Relaxed structures: TiNbCo4Ag2

In TiNbCo4Ag2, every Nb atom was replaced by Mo, Ta or W. Each began in the structure of TiNbCo4Ag2, and the atoms and the lattice relaxed within its symmetry.

TiNbCo4Ag2 (P-4m2), spin-polarized, relaxed in LDA:
{"group": "P-4m2", "cell": {"a": 3.61, "c": 7.699}, "sites": [["Ag", "2g", 0, 0.5, 0.7567], ["Co", "1b", 0.5, 0.5, 0], ["Co", "1c", 0.5, 0.5, 0.5], ["Co", "2g", 0, 0.5, 0.2524], ["Nb", "1d", 0, 0, 0.5], ["Ti", "1a", 0, 0, 0]]}

TiMoCo4Ag2 (P-4m2), relaxed in LDA:
{"group": "P-4m2", "cell": {"a": 3.576, "c": 7.739}, "sites": [["Ag", "2g", 0, 0.5, 0.7559], ["Co", "1b", 0.5, 0.5, 0], ["Co", "1c", 0.5, 0.5, 0.5], ["Co", "2g", 0, 0.5, 0.2664], ["Mo", "1d", 0, 0, 0.5], ["Ti", "1a", 0, 0, 0]]}

TiMoCo4Ag2 (P-4m2), relaxed in HSE06:
{"group": "P-4m2", "cell": {"a": 3.602, "c": 7.894}, "sites": [["Ag", "2g", 0, 0.5, 0.7562], ["Co", "1b", 0.5, 0.5, 0], ["Co", "1c", 0.5, 0.5, 0.5], ["Co", "2g", 0, 0.5, 0.2701], ["Mo", "1d", 0, 0, 0.5], ["Ti", "1a", 0, 0, 0]]}

TiTaCo4Ag2 (P-4m2), spin-polarized, relaxed in LDA:
{"group": "P-4m2", "cell": {"a": 3.609, "c": 7.698}, "sites": [["Ag", "2g", 0, 0.5, 0.7565], ["Co", "1b", 0.5, 0.5, 0], ["Co", "1c", 0.5, 0.5, 0.5], ["Co", "2g", 0, 0.5, 0.253], ["Ta", "1d", 0, 0, 0.5], ["Ti", "1a", 0, 0, 0]]}

TiWCo4Ag2 (P-4m2), relaxed in LDA:
{"group": "P-4m2", "cell": {"a": 3.577, "c": 7.754}, "sites": [["Ag", "2g", 0, 0.5, 0.7565], ["Co", "1b", 0.5, 0.5, 0], ["Co", "1c", 0.5, 0.5, 0.5], ["Co", "2g", 0, 0.5, 0.2672], ["Ti", "1a", 0, 0, 0], ["W", "1d", 0, 0, 0.5]]}

TiWCo4Ag2 (P-4m2), relaxed in HSE06:
{"group": "P-4m2", "cell": {"a": 3.603, "c": 7.907}, "sites": [["Ag", "2g", 0, 0.5, 0.7567], ["Co", "1b", 0.5, 0.5, 0], ["Co", "1c", 0.5, 0.5, 0.5], ["Co", "2g", 0, 0.5, 0.2715], ["Ti", "1a", 0, 0, 0], ["W", "1d", 0, 0, 0.5]]}
